Mn2PbAl (P4/mmm)

Mn2PbAl was modelled from Mn2GaAl (P4/mmm) by replacing Ga by Pb.

How was it computed?
Our DFT code relaxed the cell in PBEsol, with our DFT code's soft PAW datasets, plane waves to 420 eV, Gaussian smearing of 0.1 eV. That geometry also served for the hybrid HSE06 (our DFT code). A copy was also relaxed with the machine-learned potential MACE-MPA-0.

Computing times, on virtual CPUs of a shared AMD EPYC server
Method | k-points | One run
PBEsol (our DFT code) | 12×12×7 | 34 s on 1 CPU
HLE17 (VASP) | 12×12×7 | not given
r2SCAN (VASP) | 12×12×7 | not given
HSE06 (our DFT code) | 10×10×6 | 45 s on 6 CPUs
HSE03 (our DFT code) | 10×10×6 | 35 s on 6 CPUs
MACE-MPA-0 | n/a | under 1 s on 1 CPU
PBEsol+DMFT (w2dynamics) | 20×20×8 | not given
One run is the wall time to compute the 4-atom cell from scratch, at fixed geometry with those k-points, plus any analysis of its bands, orbitals and charges, which differs between methods. DMFT's k-points and times are for primitive cells, which can have fewer atoms, and one run covers its bands and all the iterations of its loop.

The cell's proportions changed by 34% as it relaxed. A machine-learned potential finds that this structure, once disturbed, distorts and gains at least 103 meV per atom. The formation energy's elemental references include antiferromagnetic fcc Mn. HSE06 tends to make a metal's bands too wide and its moments too large, so a GGA is often nearer to measurement. Bulk Mn2PbAl was computed with parallel spins. At its relaxed geometry under PBEsol, the lower of two antiparallel starts ends about 20 meV per magnetic atom higher, and no other order was tried. A review of the runs doubts the formation energy from HSE06 (our DFT code), as the result may owe much to the strain of another method's geometry.

What does the calculation predict?
Formation energy (eV/atom): PBEsol gives 0.303, MACE-MPA-0 gives 0.192
Spin moment per atom (μB): PBEsol gives 1.47, HSE06 gives 1.95
Volume per atom (Å³): PBEsol gives 16.37, MACE-MPA-0 gives 17.56
Bulk modulus (GPa): MACE-MPA-0 gives 69

It has no band gap in PBEsol, and the states at the Fermi level are mainly Mn d. It has none in HSE06 or HSE03 either. Dynamical mean-field theory (PBEsol+DMFT in w2dynamics; U = 6 eV and J = 0.76 eV on Mn d) describes the paramagnet at 600 K. Such results depend on U and J. The paramagnet is a bad metal, in which d electrons of Mn scatter too strongly to form quasiparticles, so it has no mass enhancement. It has unscreened d moments of up to 3.1 μB.

What is known of its stability?
At 0 K, PBEsol finds almost no stiffness against one strain. In PBEsol it is unstable against its elements.

Where are the atoms?
The crystal is tetragonal (P4/mmm). Its primitive cell in extended XYZ format, in Å:
4
Lattice="2.9549 0 0 0 2.9549 0 0 0 7.5012" pbc="T T T"
Al 1.477 1.477 3.751
Mn 0 0 2.202
Mn 0 0 5.3
Pb 1.477 1.477 0